Monoclinic NbSnTeS2Se from first principles

This crystal was derived from NbSnS3Se (Pm; itself made from SnS2 by substitution) by replacing 33.3% of the S by Te in an ordered pattern.

How was it computed?
The geometry is from r2SCAN+D3(BJ) (our DFT code, 500 eV cutoff) under symmetry constraints. Single-point runs followed with the hybrid HSE06+D3(BJ) (our DFT code) and LDA (VASP). Values from rVV10 (our DFT code) follow a separate relaxation.

Computing times, on virtual CPUs of a shared AMD EPYC server
Method | k-points | One run
r2SCAN+D3(BJ) (our DFT code) | 5×5×5 | 3.4 min on 1 CPU
r2SCAN+D3(BJ) (VASP) | 5×5×5 | not given
rVV10 (our DFT code) | 5×5×5 | 1.9 min on 1 CPU
LDA (VASP) | 5×5×5 | not given
r2SCAN-L (VASP) | 5×5×5 | not given
HSE06+D3(BJ) (our DFT code) | 5×5×5 | 3.8 min on 8 CPUs
HSE03 (our DFT code) | 5×5×5 | 4.7 min on 8 CPUs
One run is the wall time to compute the 12-atom cell from scratch, at fixed geometry with those k-points, plus any analysis of its bands, orbitals and charges, which differs between methods.

The formation energy's elemental references include the S8 molecule. HSE06+D3(BJ) tends to make a metal's bands too wide and its moments too large, so a GGA is often nearer to measurement. The density of states is a broadened average over interpolated bands, and can be 20% or more from the value at the Fermi level itself.

Where are the atoms?
The crystal is monoclinic (Cm). Its primitive cell in fractional coordinates:
a, b, c = 7.289, 7.289, 7.656 Å; α, β, γ = 74.71°, 77.34°, 119.52°
S 0.2594 0.0384 0.6921
S 0.7694 0.5484 0.6921
S 0.224 0.4276 0.8484
S 0.7762 0.5565 0.1674
Te 0.6876 0.9723 0.8401
Te 0.3022 0.0102 0.1876
Se 0.7339 0.9764 0.295
Se 0.2286 0.4711 0.295
Nb 0.0199 0.9878 0.9884
Nb 0.5238 0.4917 0.9884
Sn 0.4884 0.5077 0.5039
Sn 0.9867 0.0119 0.5015

What does the calculation predict?
Property | r2SCAN+D3(BJ) | HSE06+D3(BJ) | rVV10 | LDA
Formation energy (eV/atom) | −0.634 | n/a | −0.548 | n/a
Volume per atom (Å³) | 25.87 | n/a | 27.21 | n/a
Density of states within 0.4 eV of E_F (states/eV per atom) | 0.36 | 0.30 | 0.38 | 0.42

It has no band gap in r2SCAN+D3(BJ). It has none in HSE06+D3(BJ) or HSE03 either.

What is known of its stability?
At 0 K, rVV10 finds it unstable, with imaginary vibration at the zone centre (down to 59i cm⁻¹).